Relaxed structures: Ti3Pt3GeSi2

Biaxial strain was applied to Ti3Pt3GeSi2 in the (0001) plane. Positive strain is tensile. Indices refer to the conventional cell of the ordered crystal (P-62m). The atoms and the rest of the lattice relaxed, so that the only stress is the imposed one.

Ti3Pt3GeSi2 (P-62m), relaxed in r2SCAN (VASP):
{"group": "P-62m", "cell": {"a": 6.432, "c": 3.816}, "sites": [["Ge", "1b", 0, 0, 0.5], ["Pt", "3f", 0, 0.7314, 0], ["Si", "2c", "1/3", "2/3", 0], ["Ti", "3g", 0, 0.4174, 0.5]]}

Ti3Pt3GeSi2 (P-62m), -1% biaxial strain in the (0001) plane, relaxed in r2SCAN (VASP):
{"group": "P-62m", "cell": {"a": 6.368, "c": 3.854}, "sites": [["Ge", "1b", 0, 0, 0.5], ["Pt", "3f", 0, 0.7331, 0], ["Si", "2c", "1/3", "2/3", 0], ["Ti", "3g", 0, 0.4194, 0.5]]}

Ti3Pt3GeSi2 (P-62m), -1% biaxial strain in the (0001) plane, relaxed in PBEsol (GPAW):
{"group": "P-62m", "cell": {"a": 6.348, "c": 3.824}, "sites": [["Ge", "1b", 0, 0, 0.5], ["Pt", "3f", 0, 0.7353, 0], ["Si", "2c", "1/3", "2/3", 0], ["Ti", "3g", 0, 0.4184, 0.5]]}

Ti3Pt3GeSi2 (P-62m), +1% biaxial strain in the (0001) plane, relaxed in r2SCAN (VASP):
{"group": "P-62m", "cell": {"a": 6.496, "c": 3.776}, "sites": [["Ge", "1b", 0, 0, 0.5], ["Pt", "3f", 0, 0.7292, 0], ["Si", "2c", "1/3", "2/3", 0], ["Ti", "3g", 0, 0.4154, 0.5]]}

Ti3Pt3GeSi2 (P-62m), +1% biaxial strain in the (0001) plane, relaxed in PBEsol (GPAW):
{"group": "P-62m", "cell": {"a": 6.476, "c": 3.746}, "sites": [["Ge", "1b", 0, 0, 0.5], ["Pt", "3f", 0, 0.7318, 0], ["Si", "2c", "1/3", "2/3", 0], ["Ti", "3g", 0, 0.415, 0.5]]}

Ti3Pt3GeSi2 (P-62m), +2% biaxial strain in the (0001) plane, relaxed in r2SCAN (VASP):
{"group": "P-62m", "cell": {"a": 6.56, "c": 3.736}, "sites": [["Ge", "1b", 0, 0, 0.5], ["Pt", "3f", 0, 0.7266, 0], ["Si", "2c", "1/3", "2/3", 0], ["Ti", "3g", 0, 0.413, 0.5]]}

Ti3Pt3GeSi2 (P-62m), +2% biaxial strain in the (0001) plane, relaxed in PBEsol (GPAW):
{"group": "P-62m", "cell": {"a": 6.54, "c": 3.703}, "sites": [["Ge", "1b", 0, 0, 0.5], ["Pt", "3f", 0, 0.7294, 0], ["Si", "2c", "1/3", "2/3", 0], ["Ti", "3g", 0, 0.4126, 0.5]]}

Ti3Pt3GeSi2 (P-62m), +2% biaxial strain in the (0001) plane, other dimensions held, relaxed in r2SCAN (VASP):
{"group": "P-62m", "cell": {"a": 6.56, "c": 3.816}, "sites": [["Ge", "1b", 0, 0, 0.5], ["Pt", "3f", 0, 0.7276, 0], ["Si", "2c", "1/3", "2/3", 0], ["Ti", "3g", 0, 0.4157, 0.5]]}

Ti3Pt3GeSi2 (P-62m), +2% biaxial strain in the (0001) plane, other dimensions held, relaxed in PBEsol (GPAW):
{"group": "P-62m", "cell": {"a": 6.54, "c": 3.786}, "sites": [["Ge", "1b", 0, 0, 0.5], ["Pt", "3f", 0, 0.7307, 0], ["Si", "2c", "1/3", "2/3", 0], ["Ti", "3g", 0, 0.4152, 0.5]]}
